Relaxed structures: BaCaTi2O6

In BaCaTi2O6, every Ti atom was replaced by Zr, Sn or Hf. Each began in the structure of BaCaTi2O6, and the atoms and the lattice relaxed within its symmetry.

BaCaHf2O6 (P4/mmm), held on the lattice of BaCaTi2O6, relaxed in r2SCAN (VASP):
{"group": "P4/mmm", "cell": {"a": 3.931, "c": 7.848}, "sites": [["Ba", "1d", 0.5, 0.5, 0.5], ["Ca", "1c", 0.5, 0.5, 0], ["Hf", "2g", 0, 0, 0.2454], ["O", "1a", 0, 0, 0], ["O", "1b", 0, 0, 0.5], ["O", "4i", 0, 0.5, 0.2366]]}

BaCaHf2O6 (P4/mmm), held on the lattice of BaCaTi2O6, relaxed in PBEsol (GPAW):
{"group": "P4/mmm", "cell": {"a": 3.919, "c": 7.819}, "sites": [["Ba", "1d", 0.5, 0.5, 0.5], ["Ca", "1c", 0.5, 0.5, 0], ["Hf", "2g", 0, 0, 0.2461], ["O", "1a", 0, 0, 0], ["O", "1b", 0, 0, 0.5], ["O", "4i", 0, 0.5, 0.2357]]}
